Computed properties of AlBiS (Cmc21)

AlBiS was built from AlBiSe (Cmc21) by replacing Se by S.

Structure relaxed by r2SCAN in the program VASP. Relaxed separately: PBEsol (GPAW) and the machine-learned potential PET-OMat-S.

Computing times, on virtual CPUs of a shared Intel Xeon server
Method | k-points | One run
r2SCAN (VASP) | 11×7×11 | not given
r2SCAN (GPAW) | 11×7×11 | 5.7 min on 8 CPUs
PBEsol (GPAW) | 11×7×11 | 3.4 min on 4 CPUs
OFR2 (VASP) | 11×7×11 | not given
HSE06 (VASP) | 10×6×10 | not given
PET-OMat-S | n/a | under 1 s on 1 CPU
One run is the wall time to compute the 6-atom cell from scratch, at fixed geometry with those k-points, plus any analysis of its bands, orbitals and charges, which differs between methods. HSE06 (VASP) takes its exact exchange from every second k-point along each axis.

A machine-learned potential finds that this structure, once disturbed, distorts and gains at least 9 meV per atom. The formation energy's elemental references include the S8 molecule. The density of states is a broadened average over interpolated bands, and can be 20% or more from the value at the Fermi level itself.

Property | r2SCAN | PBEsol | PET-OMat-S
Formation energy (eV/atom) | −0.635 | −0.526 | −0.520
Volume per atom (Å³) | 27.60 | 26.78 | 28.08
Density of states at E_F (states/eV per atom) | 0.13 | 0.14 | n/a

It has no band gap in r2SCAN, and the states at the Fermi level are mainly Bi p. It has none in HSE06 either.

At 0 K, PET-OMat-S finds a vibration that is very soft or unstable.

The crystal is orthorhombic (Cmc21). Its primitive cell in POSCAR format:
AlBiS
1.0
3.4703 0 0
0 0 6.1825
1.7351 -7.7199 0
Al S Bi
2 2 2
Direct
0.1959 0.5502 0.6082
0.8041 0.0502 0.3918
0.2223 0.9253 0.5554
0.7777 0.4253 0.4446
0.0185 0.5179 0.963
0.9815 0.0179 0.037